Crystal record: Ti4CO5 (C2/m)

The starting structure is a calculated one from the Alexandria database (agm006062499).

r2SCAN: meta-GGA DFT (our DFT code), gave the structure
HSE06: hybrid DFT (our DFT code), at the r2SCAN geometry
PBEsol: plane-wave DFT (our DFT code), relaxed for itself
MACE-MPA-0: machine-learned potential, relaxed for itself

Computing times, on virtual CPUs of a shared AMD EPYC server
Method | k-points | One run
r2SCAN (our DFT code) | 10×5×10 | 96 s on 1 CPU
r2SCAN (VASP) | 10×5×10 | not given
PBEsol (our DFT code) | 10×5×10 | 50 s on 1 CPU
OFR2 (VASP) | 10×5×10 | not given
r2SCAN (our DFT code, second run) | 10×5×10 | 53 s on 1 CPU
HSE06 (our DFT code) | 10×5×10 | 41 s on 8 CPUs
HISS (our DFT code) | 10×5×10 | 82 s on 8 CPUs
MACE-MPA-0 | n/a | under 1 s on 1 CPU
PBEsol+DMFT (w2dynamics) | 12×6×12 | not given
One run is the wall time to compute the 10-atom cell from scratch, at fixed geometry with those k-points, plus any analysis of its bands, orbitals and charges, which differs between methods. DMFT's k-points and times are for primitive cells, which can have fewer atoms, and one run covers its bands and all the iterations of its loop.

The formation energy's elemental references include diamond-cubic C. HSE06 tends to make a metal's bands too wide and its moments too large, so a GGA is often nearer to measurement. The density of states is a broadened average over interpolated bands, and can be 20% or more from the value at the Fermi level itself.

data_Ti4CO5
_symmetry_space_group_name_H-M 'C2/m'
_symmetry_Int_Tables_number 12
_cell_length_a 12.637
_cell_length_b 2.986
_cell_length_c 5.958
_cell_angle_alpha 90
_cell_angle_beta 105.16
_cell_angle_gamma 90
loop_
_atom_site_label
_atom_site_fract_x
_atom_site_fract_y
_atom_site_fract_z
C1 0 0 0
O1 0 0 0.5
O2 0.3327 0 0.1289
O3 0.6623 0 0.3127
Ti1 0.1699 0 0.1186
Ti2 0.4953 0 0.254

At 0 K, PBEsol finds no imaginary vibration at the zone centre.

Property | r2SCAN | HSE06 | PBEsol | MACE-MPA-0
Formation energy (eV/atom) | −2.771 | n/a | −2.616 | −2.677
Volume per atom (Å³) | 10.85 | n/a | 10.68 | 11.02
Bulk modulus (GPa) | n/a | n/a | 148 | 145
Density of states at E_F (states/eV per atom) | 0.39 | 0.21 | 0.40 | n/a
Shear modulus (GPa) | n/a | n/a | 88 | 77
Debye temperature from elasticity (K) | n/a | n/a | 670 | 632
Highest phonon at Γ (cm⁻¹) | n/a | n/a | 720 | 570

It has no band gap in r2SCAN, and the states at the Fermi level are mainly Ti d. It has none in HSE06 or HISS either. Dynamical mean-field theory (PBEsol+DMFT in w2dynamics; U = 4.6 eV and J = 0.57 eV on Ti d; a static U of 8 eV on O p) describes the paramagnet at 600 K. Such results depend on U and J, and some true Mott insulators stay metals. The paramagnet is a Fermi liquid. It has a mass enhancement of 1.2 and no large unscreened d moment.